Computed properties of Ag2InAlS2TeSe (P1)

Ag2InAlS2TeSe was modelled from Cu2InAlS2Se2 (P1) by making a 3 + 3 superlattice of Se and Te (001) planes (on the ordered crystal's own axes), then replacing Cu by Ag.

The geometry is from PBEsol (VASP, 520 eV cutoff). Single-point runs followed with the hybrid HSE06 (VASP).

Computing times, on virtual CPUs of a shared Intel Xeon server
Method | k-points | One run
PBEsol (VASP) | 4×4×1 | 3 min on 6 CPUs
r2SCAN (VASP) | 4×4×1 | 8.2 min on 8 CPUs
r2SCAN-L (VASP) | 4×4×1 | 8 min on 8 CPUs
TPSSh (VASP) | 2×2×1 | 3.8 min on 12 CPUs
HSE06 (VASP) | 3×3×1 | 13 min on 16 CPUs
One run is the wall time to compute the 24-atom cell from scratch, at fixed geometry with those k-points, plus any analysis of its bands, orbitals and charges, which differs between methods. Semilocal runs correct the energies, forces and stresses of HSE06 (VASP) for a coarse k-mesh, and a single run's time leaves them out.

Spin-orbit coupling is left out of the properties listed below, though the crystal holds Te. The formation energy's elemental references include the S8 molecule. The HSE06 k-mesh is coarse, which can put its gap about 0.05 eV off.

Property | Method and value
Band gap (eV) | PBEsol gives 0.69, HSE06 gives 1.74
Formation energy (eV/atom) | PBEsol gives −0.464
Volume per atom (Å³) | PBEsol gives 25.10

In PBEsol the gap is direct. The machine-learned potential PET-MAD-S 1.6 disagrees on the formation energy, giving −0.630 eV/atom.

At 0 K, the machine-learned potential PET-MAD-S 1.6 finds no imaginary vibration at the zone centre.

The crystal is triclinic (P1). Its primitive cell in extended XYZ format, in Å:
24
Lattice="0.0093 -5.9479 0.0481 -5.9366 0.0087 0.0225 3.0262 -2.71 -17.051" pbc="T T T"
Al -2.545 -2.808 -11.404
Al -2.704 -2.944 -0.029
Al 0.293 -5.921 -5.464
S 1.686 -4.309 -15.858
S -4.332 -4.582 -4.157
S -1.323 -7.423 -9.972
S -1.358 -4.125 -12.831
S -1.426 -4.309 -1.319
S -4.419 -1.284 -6.874
Ag -5.872 -5.834 0.015
Ag -3.065 -2.83 -5.479
Ag -0.127 -5.732 -11.385
Ag 0.197 -2.951 -14.407
Ag 0.213 -3.074 -2.768
Ag -2.807 -6.154 -8.421
Te 1.721 -7.299 -12.746
Te -1.333 -4.446 -6.874
Te -4.142 -4.326 -9.981
Se -4.184 -1.522 -1.289
Se -1.109 -7.049 -15.733
Se -1.194 -1.392 -4.226
In -2.741 -5.597 -14.319
In -2.752 -5.881 -2.719
In 0.177 -2.739 -8.441